Crystal record: Hf3NbN (Pm-3m)

This crystal was built from Hf3TaN (Pm-3m) by replacing Ta by Nb.

r2SCAN: meta-GGA DFT (VASP), gave the structure
PBEsol: plane-wave DFT (VASP), relaxed for itself
RPA@r2SCAN: random-phase approximation (VASP), at the r2SCAN geometry
PET-OMat-S: machine-learned potential, relaxed for itself

Computing times, on virtual CPUs of a shared Intel Xeon server
Method | k-points | One run
r2SCAN (VASP) | 8×8×8 | not given
r2SCAN (GPAW) | 8×8×8 | 3.5 min on 4 CPUs
PBEsol (VASP) | 8×8×8 | not given
r2SCAN+rVV10 (VASP) | 8×8×8 | not given
TM (VASP) | 8×8×8 | not given
HSE06 (VASP) | 5×5×5 | not given
RPA@r2SCAN (VASP) | n/a | not given
PET-OMat-S | n/a | under 1 s on 1 CPU
PBEsol+DMFT (w2dynamics) | 14×14×14 | not given
One run is the wall time to compute the 5-atom cell from scratch, at fixed geometry with those k-points, plus any analysis of its bands, orbitals and charges, which differs between methods. The RPA's time for a cell covers about twenty starts of its program, on the primitive cell and several k-meshes, which count as one run. DMFT's k-points and times are for primitive cells, which can have fewer atoms, and one run covers its bands and all the iterations of its loop.

The RPA's numerical error is about 5 meV per atom in a crystal with a clear gap and 15 in one without, or at times three times that, so it doesn't resolve smaller differences. The density of states is a broadened average over interpolated bands, and can be 20% or more from the value at the Fermi level itself.

data_Hf3NbN
_symmetry_space_group_name_H-M 'Pm-3m'
_symmetry_Int_Tables_number 221
_cell_length_a 4.436
_cell_length_b 4.436
_cell_length_c 4.436
_cell_angle_alpha 90
_cell_angle_beta 90
_cell_angle_gamma 90
loop_
_atom_site_label
_atom_site_fract_x
_atom_site_fract_y
_atom_site_fract_z
N1 0.5 0.5 0.5
Hf1 0 0.5 0.5
Nb1 0 0 0

Property | r2SCAN | PBEsol | RPA@r2SCAN | PET-OMat-S
Formation energy (eV/atom) | −0.820 | −0.790 | −0.705 | −0.736
Volume per atom (Å³) | 17.46 | 17.07 | n/a | 17.65
Bulk modulus (GPa) | n/a | 176 | n/a | 161
Density of states at E_F (states/eV per atom) | 0.51 | 0.54 | n/a | n/a
Shear modulus (GPa) | n/a | 96 | n/a | 84
Debye temperature from elasticity (K) | n/a | 357 | n/a | 335

It has no band gap in r2SCAN, and the states at the Fermi level are mainly Hf d and Nb d. Dynamical mean-field theory (PBEsol+DMFT in w2dynamics; U = 3.1 eV and J = 0.48 eV on Nb d; a static U of 6 eV on N p) describes the paramagnet at 600 K. Such results depend on U and J, and some true Mott insulators stay metals. The paramagnet is a Fermi liquid. It has a mass enhancement of 1.1 and no large unscreened d moment.

At 0 K, PET-OMat-S finds it unstable, with imaginary vibration in a supercell of 40 atoms (down to 25i cm⁻¹).